Relaxed structures: YAgTe2

In YAgTe2, a fraction x of the Y atoms was replaced by La. Every composition used one cell of 16 atoms with 4 of these sites, and the atoms and the lattice relaxed.

YAgTe2 (P212121), relaxed in HSE06 (our DFT code):
{"group": "P2_12_12_1", "cell": {"a": 4.58, "b": 7.17, "c": 14.637}, "sites": [["Ag", "4a", 0.0115, 0.2082, 0.3667], ["Te", "4a", 0.2163, 0.5864, 0.7244], ["Te", "4a", 0.2207, 0.0044, 0.5262], ["Y", "4a", 0.214, 0.7059, 0.376]]}

YAgTe2 (P212121), relaxed in N12 (VASP):
{"group": "P2_12_12_1", "cell": {"a": 4.519, "b": 6.984, "c": 14.328}, "sites": [["Ag", "4a", 0.0107, 0.2222, 0.3582], ["Te", "4a", 0.1893, 0.575, 0.7218], ["Te", "4a", 0.1958, 0.0134, 0.5252], ["Y", "4a", 0.1811, 0.7048, 0.3774]]}

YAgTe2 (P212121), relaxed in r2SCAN+D3(BJ) (our DFT code):
{"group": "P2_12_12_1", "cell": {"a": 4.541, "b": 7.092, "c": 14.575}, "sites": [["Ag", "4a", 0.0146, 0.2114, 0.3644], ["Te", "4a", 0.209, 0.5829, 0.7237], ["Te", "4a", 0.2155, 0.0096, 0.5258], ["Y", "4a", 0.2074, 0.7058, 0.3767]]}

YAgTe2 (P212121), relaxed in HISS (our DFT code):
{"group": "P2_12_12_1", "cell": {"a": 4.575, "b": 7.202, "c": 14.653}, "sites": [["Ag", "4a", 0.0111, 0.2062, 0.3689], ["Te", "4a", 0.2231, 0.5881, 0.7249], ["Te", "4a", 0.2265, 0.0018, 0.5264], ["Y", "4a", 0.2221, 0.7063, 0.3753]]}

YAgTe2 (P212121), relaxed in LDA (CP2K):
{"group": "P2_12_12_1", "cell": {"a": 4.527, "b": 6.862, "c": 14.223}, "sites": [["Ag", "4a", 0.0166, 0.2157, 0.3604], ["Te", "4a", 0.1905, 0.5784, 0.7223], ["Te", "4a", 0.1996, 0.0164, 0.5265], ["Y", "4a", 0.1874, 0.7058, 0.3777]]}

LaY3Ag4Te8 (P1), relaxed in PBEsol (our DFT code):
16
Lattice="4.6253 0.0065 -0.0055 0.01 6.9464 -0.002 -0.0174 -0.0042 14.4251" pbc="T T T"
Te 1.365 6.826 0.321
Y 3.727 1.422 1.671
Ag 4.607 4.936 1.975
Te 1.379 2.82 3.15
Te 3.235 6.422 3.89
Ag 0.064 1.445 5.225
La 0.906 4.88 5.446
Te 3.292 3.302 6.943
Te 0.924 0.147 7.663
Y 3.194 5.543 9.02
Ag 2.31 2.003 9.282
Te 0.902 4.08 10.458
Te 3.701 0.6 11.22
Ag 2.262 5.495 12.405
Y 1.409 2.067 12.651
Te 3.666 3.603 14.021

LaY3Ag4Te8 (P1), relaxed in r2SCAN (our DFT code):
16
Lattice="4.6468 0.0059 -0.0024 0.0088 7.1803 -0.0024 -0.0072 -0.0049 14.783" pbc="T T T"
Te 1.285 7.125 0.322
Y 3.63 1.468 1.728
Ag 4.621 5.076 1.964
Te 1.285 2.891 3.232
Te 3.357 6.627 3.987
Ag 0.081 1.485 5.439
La 1.019 5.042 5.551
Te 3.392 3.483 7.124
Te 1.019 0.076 7.852
Y 3.323 5.725 9.265
Ag 2.333 2.091 9.439
Te 1.013 4.24 10.729
Te 3.63 0.64 11.489
Ag 2.27 5.701 12.79
Y 1.318 2.132 12.94
Te 3.61 3.648 14.373

LaY3Ag4Te8 (P1), relaxed in HISS (our DFT code):
16
Lattice="4.6377 0.0063 -0.0036 0.0093 7.2267 -0.0022 -0.011 -0.0046 14.7745" pbc="T T T"
Te 1.259 7.208 0.331
Y 3.586 1.483 1.742
Ag 4.619 5.093 1.918
Te 1.254 2.898 3.238
Te 3.38 6.658 3.975
Ag 0.074 1.479 5.471
La 1.049 5.078 5.537
Te 3.411 3.536 7.113
Te 1.039 0.044 7.856
Y 3.352 5.755 9.27
Ag 2.316 2.126 9.392
Te 1.041 4.285 10.734
Te 3.588 0.658 11.47
Ag 2.27 5.756 12.832
Y 1.275 2.137 12.917
Te 3.577 3.634 14.354

LaYAg2Te4 (P21), relaxed in PBEsol (our DFT code):
{"group": "P2_1", "cell": {"a": 4.694, "b": 14.523, "c": 6.97, "beta": 90.46}, "sites": [["Ag", "2a", 0.2532, 0.6408, 0.291], ["Ag", "2a", 0.2648, 0.8619, 0.7958], ["La", "2a", 0.4503, 0.8774, 0.3005], ["Te", "2a", 0.033, 0.48, 0.4747], ["Te", "2a", 0.0476, 0.2722, 0.9194], ["Te", "2a", 0.4558, 0.2198, 0.4], ["Te", "2a", 0.4566, 0.0278, 0.9774], ["Y", "2a", 0.0538, 0.62, 0.7994]]}

LaYAg2Te4 (P21), relaxed in r2SCAN (our DFT code):
{"group": "P2_1", "cell": {"a": 4.715, "b": 14.894, "c": 7.203, "beta": 90.4}, "sites": [["Ag", "2a", 0.2515, 0.6367, 0.294], ["Ag", "2a", 0.2695, 0.8675, 0.7965], ["La", "2a", 0.4724, 0.8751, 0.3004], ["Te", "2a", 0.0165, 0.4805, 0.4848], ["Te", "2a", 0.0263, 0.2718, 0.9187], ["Te", "2a", 0.4748, 0.0274, 0.9872], ["Te", "2a", 0.4773, 0.2202, 0.3974], ["Y", "2a", 0.0293, 0.6208, 0.7994]]}

LaYAg2Te4 (P21), relaxed in N12 (VASP):
{"group": "P2_1", "cell": {"a": 4.669, "b": 14.582, "c": 7.039, "beta": 90.62}, "sites": [["Ag", "2a", 0.251, 0.6413, 0.2853], ["Ag", "2a", 0.268, 0.8609, 0.7918], ["La", "2a", 0.4475, 0.8769, 0.2999], ["Te", "2a", 0.0345, 0.4808, 0.4802], ["Te", "2a", 0.0488, 0.2729, 0.9243], ["Te", "2a", 0.4531, 0.0278, 0.9815], ["Te", "2a", 0.4558, 0.2188, 0.4042], ["Y", "2a", 0.0592, 0.6207, 0.7999]]}

LaYAg2Te4 (P21), relaxed in r2SCAN+D3(BJ) (our DFT code):
{"group": "P2_1", "cell": {"a": 4.668, "b": 14.808, "c": 7.145, "beta": 90.36}, "sites": [["Ag", "2a", 0.2516, 0.6381, 0.292], ["Ag", "2a", 0.269, 0.866, 0.7949], ["La", "2a", 0.4655, 0.8756, 0.2999], ["Te", "2a", 0.0223, 0.4805, 0.4816], ["Te", "2a", 0.0338, 0.2718, 0.9209], ["Te", "2a", 0.4692, 0.0273, 0.985], ["Te", "2a", 0.4693, 0.2202, 0.3998], ["Y", "2a", 0.0365, 0.6204, 0.7984]]}

LaYAg2Te4 (P21), relaxed in HISS (our DFT code):
{"group": "P2_1", "cell": {"a": 4.703, "b": 14.891, "c": 7.249, "beta": 90.4}, "sites": [["Ag", "2a", 0.2535, 0.6343, 0.2964], ["Ag", "2a", 0.2683, 0.87, 0.798], ["La", "2a", 0.4789, 0.8743, 0.3], ["Te", "2a", 0.0116, 0.4801, 0.489], ["Te", "2a", 0.0201, 0.2713, 0.9175], ["Te", "2a", 0.4795, 0.0279, 0.9919], ["Te", "2a", 0.483, 0.2207, 0.3956], ["Y", "2a", 0.0217, 0.6214, 0.7987]]}

LaYAg2Te4 (P21), relaxed in LDA (CP2K):
{"group": "P2_1", "cell": {"a": 4.656, "b": 14.453, "c": 6.927, "beta": 90.36}, "sites": [["Ag", "2a", 0.25, 0.6421, 0.2874], ["Ag", "2a", 0.2703, 0.8622, 0.793], ["La", "2a", 0.4444, 0.877, 0.2992], ["Te", "2a", 0.0388, 0.4797, 0.4736], ["Te", "2a", 0.0532, 0.2724, 0.9257], ["Te", "2a", 0.4517, 0.2187, 0.4028], ["Te", "2a", 0.4538, 0.0286, 0.9778], ["Y", "2a", 0.0573, 0.6192, 0.7973]]}

La3YAg4Te8 (P1), relaxed in PBEsol (our DFT code):
16
Lattice="4.7853 0.0113 0.0103 0.0174 6.9732 0.0011 0.0324 0.0022 14.5893" pbc="T T T"
Te 1.417 6.803 0.436
Y 3.845 1.381 1.771
Ag 0.042 4.904 2.048
Te 1.405 2.749 3.186
Te 3.403 6.365 3.96
Ag 0.03 1.411 5.23
La 0.989 4.854 5.462
Te 3.446 3.288 6.926
Te 1.056 0.208 7.605
La 3.39 5.606 9.06
Ag 2.403 2.079 9.332
Te 1.034 4.173 10.601
Te 3.812 0.685 11.339
Ag 2.402 5.593 12.607
La 1.453 2.115 12.884
Te 3.769 3.669 14.347

La3YAg4Te8 (P1), relaxed in r2SCAN (our DFT code):
16
Lattice="4.8012 0.0101 0.0068 0.015 7.2116 -0.001 0.021 -0.0022 14.9766" pbc="T T T"
Te 1.338 7.105 0.435
Y 3.743 1.428 1.828
Ag 0.031 5.056 2.044
Te 1.312 2.831 3.277
Te 3.506 6.581 4.053
Ag 0.044 1.458 5.445
La 1.088 5.022 5.573
Te 3.529 3.468 7.114
Te 1.134 0.146 7.795
La 3.503 5.797 9.315
Ag 2.416 2.149 9.512
Te 1.13 4.313 10.878
Te 3.717 0.703 11.639
Ag 2.376 5.786 13.006
La 1.339 2.184 13.2
Te 3.691 3.72 14.739

La3YAg4Te8 (P1), relaxed in HISS (our DFT code):
16
Lattice="4.7826 0.0102 0.0068 0.015 7.2598 -0.0028 0.0208 -0.0059 14.9885" pbc="T T T"
Te 1.312 7.188 0.441
Y 3.692 1.445 1.84
Ag 0.038 5.079 2.01
Te 1.281 2.843 3.286
Te 3.519 6.621 4.046
Ag 0.041 1.459 5.481
La 1.113 5.06 5.564
Te 3.537 3.519 7.113
Te 1.152 0.117 7.804
La 3.52 5.829 9.327
Ag 2.402 2.167 9.491
Te 1.152 4.341 10.891
Te 3.677 0.704 11.644
Ag 2.372 5.824 13.049
La 1.303 2.191 13.2
Te 3.655 3.712 14.747

LaAgTe2 (P212121), relaxed in PBEsol (our DFT code):
{"group": "P2_12_12_1", "cell": {"a": 4.886, "b": 6.973, "c": 14.638}, "sites": [["Ag", "4a", 0.0025, 0.6973, 0.139], ["La", "4a", 0.2067, 0.6926, 0.3793], ["Te", "4a", 0.2146, 0.6046, 0.7238], ["Te", "4a", 0.2208, 0.0303, 0.523]]}

LaAgTe2 (P212121), relaxed in r2SCAN (our DFT code):
{"group": "P2_12_12_1", "cell": {"a": 4.892, "b": 7.218, "c": 15.046}, "sites": [["Ag", "4a", 0.0012, 0.1978, 0.3652], ["La", "4a", 0.2278, 0.6932, 0.3778], ["Te", "4a", 0.2336, 0.6031, 0.7241], ["Te", "4a", 0.2362, 0.021, 0.5221]]}

LaAgTe2 (P212121), relaxed in N12 (VASP):
{"group": "P2_12_12_1", "cell": {"a": 4.89, "b": 7.041, "c": 14.739}, "sites": [["Ag", "4a", 0.0017, 0.1981, 0.3614], ["La", "4a", 0.2114, 0.6905, 0.3787], ["Te", "4a", 0.2207, 0.6041, 0.7229], ["Te", "4a", 0.2248, 0.025, 0.5223]]}

LaAgTe2 (P212121), relaxed in HISS (our DFT code):
{"group": "P2_12_12_1", "cell": {"a": 4.867, "b": 7.268, "c": 15.072}, "sites": [["Ag", "4a", 0.0002, 0.1977, 0.367], ["La", "4a", 0.2335, 0.694, 0.3772], ["Te", "4a", 0.2382, 0.6026, 0.7244], ["Te", "4a", 0.2401, 0.0171, 0.5222]]}
